Crystal record: Ti2W2AgCu5 (P4mm)

This crystal was derived from Ti2Ta2AgCu5 (P4mm; itself made from Ti2Cu3 by substitution) by replacing Ta by W.

How was it computed?
r2SCAN: meta-GGA DFT (VASP), gave the structure
PBEsol: plane-wave DFT (GPAW), relaxed for itself

Computing times, on virtual CPUs of a shared AMD EPYC server
Method | k-points | One run
r2SCAN (VASP) | 11×11×3 | not given
r2SCAN (GPAW) | 11×11×3 | 14 min on 8 CPUs
PBEsol (GPAW) | 11×11×3 | 7.3 min on 8 CPUs
r2SCAN+rVV10 (VASP) | 11×11×3 | not given
One run is the wall time to compute the 10-atom cell from scratch, at fixed geometry with those k-points, plus any analysis of its bands, orbitals and charges, which differs between methods.

r2SCAN tends to overstate a metal's moments. The density of states is a broadened average over interpolated bands, and can be 20% or more from the value at the Fermi level itself. The spins were started parallel, and another order may lie lower.

Where are the atoms?
The crystal is tetragonal (P4mm). Its primitive cell in JSON:
{"lattice_angstrom": [[3.1871, 0.0, 0.0], [0.0, 0.0, -3.1871], [0.0, 13.928, 0.0]], "species": ["Ti", "Ti", "Cu", "Cu", "Cu", "Cu", "Cu", "Ag", "W", "W"], "fractional": [[0.5, 0.5, 0.8528], [0.0, 0.0, 0.1386], [0.5, 0.5, 0.0399], [0.5, 0.5, 0.2357], [0.5, 0.5, 0.6682], [0.0, 0.0, 0.7538], [0.0, 0.0, 0.951], [0.0, 0.0, 0.3357], [0.5, 0.5, 0.4645], [0.0, 0.0, 0.5599]]}

What is known of its stability?
At 0 K, the machine-learned potential PET-OMat-S finds it unstable, with imaginary vibration at the zone centre (down to 68i cm⁻¹). In r2SCAN it is unstable against its elements.

What does the calculation predict?
Property | Method and value
Formation energy (eV/atom) | r2SCAN gives 0.135, PBEsol gives 0.109
Spin moment per atom (μB) | r2SCAN gives 0.06, PBEsol gives 0.04
Volume per atom (Å³) | r2SCAN gives 14.15, PBEsol gives 13.90
Density of states at E_F (states/eV per atom) | r2SCAN gives 0.43, PBEsol gives 0.54

It has no band gap in r2SCAN, and the states at the Fermi level are mainly W d and Ti d. The force field EAM has no result, as it relaxes the crystal to another structure.